Relaxed structures: BaSr2MgSi2O8

In BaSr2MgSi2O8, one O atom in 24 (6-fold site) was replaced by S or Cl. All runs used one cell of 42 atoms, in which the atoms and the lattice relaxed.

BaSr2MgSi2O8 (P-3m1), relaxed in HSE06:
{"group": "P-3m1", "cell": {"a": 5.501, "c": 7.009}, "sites": [["Ba", "1a", 0, 0, 0], ["Mg", "1b", 0, 0, 0.5], ["O", "2d", "1/3", "2/3", 0.0013], ["O", "6i", 0.1753, 0.3505, 0.3223], ["Si", "2d", "1/3", "2/3", 0.2293], ["Sr", "2d", "1/3", "2/3", 0.6628]]}

BaSr2MgSi2O8 (P-3m1), relaxed in PBEsol:
{"group": "P-3m1", "cell": {"a": 5.477, "c": 6.985}, "sites": [["Ba", "1a", 0, 0, 0], ["Mg", "1b", 0, 0, 0.5], ["O", "2d", "1/3", "2/3", 0.9966], ["O", "6i", 0.1741, 0.3482, 0.3217], ["Si", "2d", "1/3", "2/3", 0.2268], ["Sr", "2d", "1/3", "2/3", 0.66]]}

BaSr2MgSi2O8 (P-3m1), relaxed in r2SCAN+D4:
{"group": "P-3m1", "cell": {"a": 5.479, "c": 7.004}, "sites": [["Ba", "1a", 0, 0, 0], ["Mg", "1b", 0, 0, 0.5], ["O", "2d", "1/3", "2/3", 0.0005], ["O", "6i", 0.1748, 0.3496, 0.3227], ["Si", "2d", "1/3", "2/3", 0.229], ["Sr", "2d", "1/3", "2/3", 0.6614]]}

S substituting for O (6-fold site) in BaSr2MgSi2O8 (P-3m1), 1 in 24, relaxed in HSE06:
42
Lattice="5.6641 -0.077 7.067 -2.844 4.8371 7.0242 -2.7347 -4.8017 7.043" pbc="T T T"
Mg 0.023 -0.008 3.531
O 1.485 -0.951 4.802
O -1.439 -0.865 4.766
O 0.229 1.553 4.817
O 0.062 -3.113 7.046
Ba -0.013 -0.042 7.063
Ba 5.352 0.114 7.143
O 2.966 1.441 7.104
O -2.749 1.527 7.065
O 0.409 2.939 7.118
Si 0.021 -3.191 8.638
Si -2.841 1.632 8.657
Si 2.792 1.591 8.693
O -1.295 -3.956 9.262
O 0.037 -1.693 9.326
O 1.481 0.812 9.309
O -2.824 3.17 9.258
Sr -2.745 -1.585 9.399
Sr 2.838 -1.637 9.402
O -1.575 0.846 9.394
Sr -0.042 3.195 9.395
O 4.097 0.885 9.462
Mg 0.048 -0.023 10.576
Sr 0.14 -3.277 11.709
O 2.767 -3.125 11.739
Sr -2.784 1.744 11.709
O 1.229 4.004 11.709
O 1.608 -0.807 11.838
Sr 2.76 1.483 11.753
O 0.04 1.667 11.795
O -1.199 -0.99 11.872
S -4.134 -0.792 11.965
Si 0.003 3.185 12.429
Si 2.877 -1.652 12.456
Si -2.419 -1.795 12.58
O 0.117 3.171 14.029
O 2.895 -1.73 14.06
Ba 0.101 0.003 14.076
O 0.001 -1.671 16.283
O -1.514 0.87 16.286
O 1.442 0.887 16.314
Mg -0.096 0.055 17.443

S substituting for O (6-fold site) in BaSr2MgSi2O8 (P-3m1), 1 in 24, relaxed in PBEsol:
42
Lattice="5.6291 -0.0701 7.0316 -2.8341 4.8187 6.9997 -2.7296 -4.7778 7.0127" pbc="T T T"
Mg 0.015 -0.006 3.509
O -1.429 -0.857 4.75
O 1.462 -0.934 4.781
O 0.221 1.543 4.794
O 0.057 -3.082 6.981
Ba -0.023 -0.04 7.03
O 2.946 1.442 7.036
O -2.739 1.501 7.007
Ba 5.314 0.126 7.108
O 0.412 2.916 7.122
Si 0.009 -3.17 8.581
Si -2.829 1.626 8.608
Si 2.768 1.591 8.636
O -1.311 -3.941 9.213
O -2.814 3.172 9.21
O 0.023 -1.671 9.286
O 1.454 0.809 9.262
Sr -2.742 -1.576 9.387
Sr 2.813 -1.623 9.378
O -1.559 0.843 9.356
O 4.075 0.88 9.417
Sr -0.05 3.19 9.376
Mg 0.034 -0.013 10.527
Sr 0.123 -3.251 11.637
Sr -2.783 1.74 11.64
O 2.743 -3.116 11.692
Sr 2.736 1.486 11.68
O 1.224 4.002 11.666
O -1.199 -0.97 11.827
O 1.575 -0.793 11.787
O 0.033 1.66 11.75
S -4.136 -0.777 11.935
Si 2.849 -1.638 12.417
Si -0.007 3.181 12.396
Si -2.421 -1.78 12.544
O 2.864 -1.715 14.032
Ba 0.093 0.015 14.016
O 0.109 3.165 14.006
O -0.009 -1.644 16.214
O -1.512 0.869 16.208
O 1.418 0.888 16.248
Mg -0.107 0.063 17.374

S substituting for O (6-fold site) in BaSr2MgSi2O8 (P-3m1), 1 in 24, relaxed in r2SCAN:
42
Lattice="5.6519 -0.0728 7.0737 -2.8414 4.8327 7.0365 -2.7358 -4.7954 7.0525" pbc="T T T"
Mg 0.02 -0.006 3.535
O -1.441 -0.86 4.769
O 1.48 -0.941 4.803
O 0.222 1.555 4.818
O 0.056 -3.112 7.055
Ba -0.016 -0.04 7.072
O 2.952 1.447 7.111
O -2.75 1.529 7.076
O 0.407 2.938 7.128
Ba 5.348 0.113 7.152
Si 0.016 -3.188 8.649
Si -2.837 1.631 8.671
Si 2.784 1.592 8.704
O -1.299 -3.954 9.279
O 0.032 -1.689 9.341
O 1.472 0.815 9.324
O -2.822 3.17 9.276
Sr -2.745 -1.584 9.42
Sr 2.829 -1.63 9.419
O -1.568 0.847 9.408
Sr -0.045 3.196 9.413
O 4.09 0.883 9.474
Mg 0.04 -0.019 10.588
Sr 0.131 -3.268 11.717
Sr -2.784 1.742 11.72
O 1.227 4.003 11.727
O 2.761 -3.121 11.754
O 1.592 -0.808 11.847
Sr 2.75 1.486 11.761
O 0.031 1.668 11.808
O -1.208 -0.98 11.882
S -4.138 -0.788 11.983
Si -0.002 3.186 12.448
Si 2.865 -1.647 12.471
Si -2.426 -1.787 12.597
O 2.881 -1.718 14.077
Ba 0.095 0.008 14.094
O 0.103 3.171 14.05
O -0.007 -1.664 16.311
O -1.514 0.87 16.311
O 1.436 0.888 16.342
Mg -0.101 0.058 17.471

S substituting for O (6-fold site) in BaSr2MgSi2O8 (P-3m1), 1 in 24, relaxed in r2SCAN+D4:
42
Lattice="5.6333 -0.0714 7.0557 -2.833 4.8187 7.0202 -2.7292 -4.7816 7.0357" pbc="T T T"
Mg 0.017 -0.005 3.526
O -1.436 -0.857 4.757
O 1.473 -0.932 4.792
O 0.216 1.551 4.808
O 0.054 -3.107 7.032
Ba -0.02 -0.039 7.055
Ba 5.333 0.111 7.136
O 2.941 1.445 7.087
O -2.736 1.526 7.054
O 0.409 2.933 7.116
Si 0.014 -3.18 8.626
Si -2.827 1.627 8.648
Si 2.774 1.589 8.68
O -1.3 -3.942 9.258
O 0.031 -1.682 9.316
O 1.463 0.813 9.301
O -2.813 3.163 9.255
Sr -2.739 -1.579 9.403
Sr 2.818 -1.624 9.4
O -1.561 0.843 9.385
O 4.076 0.879 9.45
Sr -0.046 3.187 9.395
Mg 0.037 -0.018 10.561
Sr 0.128 -3.259 11.684
O 2.751 -3.112 11.725
Sr 2.741 1.483 11.727
Sr -2.776 1.737 11.687
O 1.226 3.989 11.7
O 1.581 -0.805 11.817
O 0.027 1.663 11.78
O -1.207 -0.977 11.85
S -4.13 -0.782 11.956
Si 2.854 -1.641 12.443
Si -0.004 3.178 12.421
Si -2.422 -1.78 12.569
O 0.102 3.161 14.024
O 2.869 -1.71 14.05
Ba 0.089 0.008 14.06
O -0.006 -1.656 16.273
O -1.51 0.865 16.271
O 1.43 0.884 16.3
Mg -0.102 0.059 17.429

Cl substituting for O (6-fold site) in BaSr2MgSi2O8 (P-3m1), 1 in 24, spin-polarized, relaxed in HSE06 (doubtful: the result may have an error that comes from the set-up or the analysis):
42
Lattice="5.665 -0.1004 7.0579 -2.8677 4.8416 7.0161 -2.7396 -4.8205 7.0526" pbc="T T T"
Mg 0.046 -0.011 3.561
O 0.28 1.651 4.743
O 1.442 -1.042 4.803
O -1.495 -0.78 4.808
O -0.023 -3.104 7.065
Ba 0.011 -0.114 7.053
O 3.003 1.26 7.13
O 0.103 3.133 7.062
Ba 5.427 0.066 7.175
Si -2.865 1.633 8.646
Si 0.013 -3.217 8.657
Si 2.819 1.537 8.694
O -1.227 -4.085 9.296
O 1.533 0.716 9.324
O -1.495 0.947 9.259
O -2.955 3.161 9.266
O -0.055 -1.725 9.362
Sr 2.854 -1.649 9.402
Sr -0.063 3.173 9.371
Sr -2.743 -1.586 9.479
O 4.148 0.919 9.491
Mg 0.008 -0.015 10.546
Sr 0.255 -3.367 11.723
O -1.567 -0.611 11.701
Sr 2.751 1.368 11.738
Sr -2.826 1.625 11.714
O 0.111 1.658 11.749
O 1.162 4.04 11.701
O 2.869 -3.164 11.762
Cl -4.327 -0.909 11.897
O 1.544 -0.924 11.853
Si -0.026 3.154 12.41
Si 2.871 -1.688 12.483
Si -1.984 -1.87 12.676
O 0.043 3.09 14.013
O 2.87 -1.754 14.086
Ba 0.171 0.07 14.071
O 2.726 1.452 14.108
O -0.081 -1.725 16.226
O -1.47 0.939 16.256
O 1.525 0.733 16.385
Mg -0.131 0.009 17.413

Cl substituting for O (6-fold site) in BaSr2MgSi2O8 (P-3m1), 1 in 24, spin-polarized, relaxed in PBEsol (doubtful: the result may have an error that comes from the set-up or the analysis):
42
Lattice="5.6216 -0.0857 7.0185 -2.8555 4.8214 6.9945 -2.7412 -4.7947 7.0217" pbc="T T T"
Mg 0.036 -0.006 3.537
O 0.283 1.649 4.708
O 1.416 -1.02 4.78
O -1.495 -0.758 4.794
O -0.047 -3.081 6.995
Ba 0.001 -0.087 7.022
Ba 5.387 0.085 7.13
O 2.963 1.265 7.056
O 0.071 3.084 7.069
Si -0.007 -3.195 8.596
Si 2.789 1.541 8.633
Si -2.852 1.624 8.601
O -1.24 -4.079 9.246
O -1.47 0.951 9.221
O -2.958 3.157 9.23
O -0.087 -1.701 9.316
O 1.508 0.708 9.276
Sr 2.82 -1.628 9.374
O 4.128 0.922 9.432
Sr -0.072 3.17 9.36
Sr -2.748 -1.575 9.459
Mg -0.01 -0.004 10.499
Sr 0.221 -3.33 11.641
Sr -2.835 1.634 11.647
O 2.847 -3.147 11.707
O -1.581 -0.573 11.664
Sr 2.714 1.381 11.659
O 0.11 1.66 11.703
O 1.161 4.048 11.67
O 1.494 -0.91 11.791
Cl -4.307 -0.913 11.878
Si 2.83 -1.665 12.438
Si -0.037 3.158 12.38
Si -2.001 -1.846 12.64
Ba 0.155 0.094 14.01
O 2.687 1.445 14.015
O 0.025 3.086 13.991
O 2.815 -1.734 14.051
O -0.112 -1.694 16.16
O -1.466 0.951 16.177
O 1.504 0.723 16.32
Mg -0.146 0.022 17.348

Cl substituting for O (6-fold site) in BaSr2MgSi2O8 (P-3m1), 1 in 24, spin-polarized, relaxed in r2SCAN (doubtful: the result may have an error that comes from the set-up or the analysis):
42
Lattice="5.6499 -0.0939 7.069 -2.8554 4.8338 7.0277 -2.7373 -4.8168 7.0633" pbc="T T T"
Mg 0.037 -0.009 3.566
O 1.446 -1.01 4.813
O -1.489 -0.793 4.806
O 0.236 1.647 4.757
O -0.033 -3.116 7.072
Ba -0.001 -0.101 7.066
O 2.995 1.264 7.138
Ba 5.433 0.055 7.185
Si 0.009 -3.216 8.668
Si 2.814 1.537 8.706
Si -2.849 1.631 8.66
O -1.24 -4.061 9.323
O 1.517 0.735 9.34
O -1.491 0.925 9.284
O -2.919 3.157 9.292
O -0.036 -1.721 9.37
Sr 2.842 -1.644 9.424
Sr -0.056 3.168 9.4
Sr -2.736 -1.593 9.492
O 4.136 0.901 9.505
Mg 0.012 -0.018 10.562
Sr 0.239 -3.37 11.735
O -1.545 -0.631 11.724
Sr -2.804 1.63 11.723
O 1.182 4.02 11.725
O 2.848 -3.162 11.779
Sr 2.753 1.386 11.751
O 0.089 1.657 11.768
Cl -4.301 -0.891 11.902
O 1.534 -0.913 11.859
Si -0.022 3.154 12.437
Si 2.857 -1.683 12.497
Si -1.995 -1.879 12.703
O 0.044 3.085 14.041
O -2.644 -1.671 14.144
O 2.853 -1.735 14.105
Ba 0.159 0.065 14.09
O 2.747 1.471 14.129
O -0.061 -1.72 16.258
O -1.471 0.916 16.281
O 1.511 0.754 16.402
Mg -0.126 0.014 17.439

Cl substituting for O (6-fold site) in BaSr2MgSi2O8 (P-3m1), 1 in 24, spin-polarized, relaxed in r2SCAN+D4 (doubtful: the result may have an error that comes from the set-up or the analysis):
42
Lattice="5.6292 -0.0912 7.0523 -2.8464 4.821 7.014 -2.7308 -4.8029 7.0478" pbc="T T T"
Mg 0.034 -0.008 3.558
O 0.228 1.643 4.745
O 1.439 -1 4.803
O -1.485 -0.789 4.796
Ba -0.001 -0.093 7.05
O -0.037 -3.11 7.051
O 2.977 1.263 7.115
Ba 5.414 0.059 7.169
Si 0.006 -3.207 8.645
Si -2.838 1.626 8.641
Si 2.802 1.534 8.684
O -1.242 -4.05 9.302
O -0.039 -1.713 9.347
O 1.506 0.736 9.32
O -1.482 0.923 9.264
O -2.91 3.15 9.274
Sr 2.829 -1.638 9.407
Sr -0.056 3.163 9.386
Sr -2.734 -1.589 9.473
O 4.122 0.895 9.48
Mg 0.008 -0.016 10.538
Sr 0.231 -3.359 11.702
O -1.544 -0.623 11.695
Sr 2.74 1.386 11.721
Sr -2.798 1.63 11.694
O 0.085 1.653 11.745
O 1.183 4.01 11.704
O 2.837 -3.154 11.752
O 1.52 -0.909 11.829
Cl -4.285 -0.887 11.888
Si -0.023 3.148 12.414
Si 2.842 -1.676 12.47
Si -1.993 -1.87 12.673
O 0.041 3.078 14.018
O -2.628 -1.664 14.122
O 2.834 -1.727 14.077
Ba 0.152 0.066 14.059
O 2.739 1.471 14.094
O -0.06 -1.711 16.227
O -1.467 0.913 16.245
O 1.504 0.751 16.366
Mg -0.126 0.016 17.405
